Relaxed structures: Ir2PdZn4

In Ir2PdZn4, one Pd atom in 4 was replaced by Cu, Ag or Pt. All runs used one cell of 28 atoms, in which the atoms and the lattice relaxed.

Cu substituting for Pd in Ir2PdZn4 (I4/mmm), 1 in 4, relaxed in r2SCAN:
{"group": "I4/mmm", "cell": {"a": 8.417, "c": 11.788}, "sites": [["Cu", "2a", 0, 0, 0], ["Ir", "8f", 0.25, 0.25, 0.25], ["Ir", "8h", 0.2456, 0.2456, 0], ["Pd", "2b", 0, 0, 0.5], ["Pd", "4d", 0, 0.5, 0.25], ["Zn", "16n", 0, 0.2458, 0.1266], ["Zn", "16n", 0, 0.2511, 0.3765]]}

Ag substituting for Pd in Ir2PdZn4 (I4/mmm), 1 in 4, relaxed in r2SCAN:
{"group": "I4/mmm", "cell": {"a": 8.485, "c": 11.757}, "sites": [["Ag", "2a", 0, 0, 0], ["Ir", "8f", 0.25, 0.25, 0.25], ["Ir", "8h", 0.2489, 0.2489, 0], ["Pd", "2b", 0, 0, 0.5], ["Pd", "4d", 0, 0.5, 0.25], ["Zn", "16n", 0, 0.2491, 0.375], ["Zn", "16n", 0, 0.2559, 0.1253]]}

Pt substituting for Pd in Ir2PdZn4 (I4/mmm), 1 in 4, relaxed in r2SCAN:
{"group": "I4/mmm", "cell": {"a": 8.413, "c": 11.887}, "sites": [["Ir", "8f", 0.25, 0.25, 0.25], ["Ir", "8h", 0.2494, 0.2494, 0], ["Pd", "2b", 0, 0, 0.5], ["Pd", "4d", 0, 0.5, 0.25], ["Pt", "2a", 0, 0, 0], ["Zn", "16n", 0, 0.2494, 0.1262], ["Zn", "16n", 0, 0.2499, 0.3753]]}
